Computed properties of Dy2Pd3ZnSi4 (P-4m2)

This crystal was derived from Y2Pd3ZnSi4 (P-4m2) by replacing Y by Dy.

We optimised the atoms and lattice with plane-wave PBEsol, keeping the symmetry. For comparison we relaxed it with the hybrid HISS, the machine-learned potential MACE-MPA-0 and r2SCAN.

Computing times, on virtual CPUs of a shared AMD EPYC server
Method | k-points | One run
PBEsol | 8×8×3 | 2.2 min on 2 CPUs
r2SCAN | 8×8×3 | 2.1 min on 2 CPUs
HISS | 8×8×3 | 21 min on 16 CPUs
MACE-MPA-0 | n/a | under 1 s on 1 CPU
One run is the wall time to compute the 10-atom cell from scratch, at fixed geometry with those k-points, plus any analysis of its bands, orbitals and charges, which differs between methods.

PBEsol: Without U the 4f levels lie too near the Fermi level. HISS: An open 4f shell can settle in one of several states, which need not be the lowest. r2SCAN: Without U the 4f levels lie too near the Fermi level. HISS tends to make a metal's bands too wide and its moments too large, so a GGA is often nearer to measurement. HISS is a doubly range-separated hybrid on PBE, with exact exchange only at middle range. The density of states is a broadened average over interpolated bands, and can be 20% or more from the value at the Fermi level itself. The spins were started parallel, and another order may lie lower.

The crystal is tetragonal (P-4m2). Its primitive cell in extended XYZ format, in Å:
10
Lattice="-4.0695 0 0 0 -4.0695 0 0 0 10.1536" pbc="T T T"
Si -2.035 -2.035 5.077
Si 0 0 5.077
Si 0 -2.035 8.733
Si -2.035 0 1.42
Zn -2.035 -2.035 0
Dy 0 -2.035 2.551
Dy -2.035 0 7.603
Pd 0 0 0
Pd 0 -2.035 6.357
Pd -2.035 0 3.796

At 0 K, MACE-MPA-0 finds no imaginary vibration in a supercell of 40 atoms.

Property | Method and value
Formation energy (eV/atom) | PBEsol gives −0.839, MACE-MPA-0 gives −0.795, r2SCAN gives −0.796
Spin moment per atom (μB) | PBEsol gives 0.94, HISS gives 1.00, r2SCAN gives 0.95
Volume per atom (Å³) | PBEsol gives 16.81, HISS gives 16.91, MACE-MPA-0 gives 17.33, r2SCAN gives 17.21
Bulk modulus (GPa) | MACE-MPA-0 gives 122
Density of states at E_F (states/eV per atom) | PBEsol gives 1.77, HISS gives 0.23, r2SCAN gives 0.77

It has no band gap in PBEsol, and the states at the Fermi level are mainly Dy f. It has none in HISS either.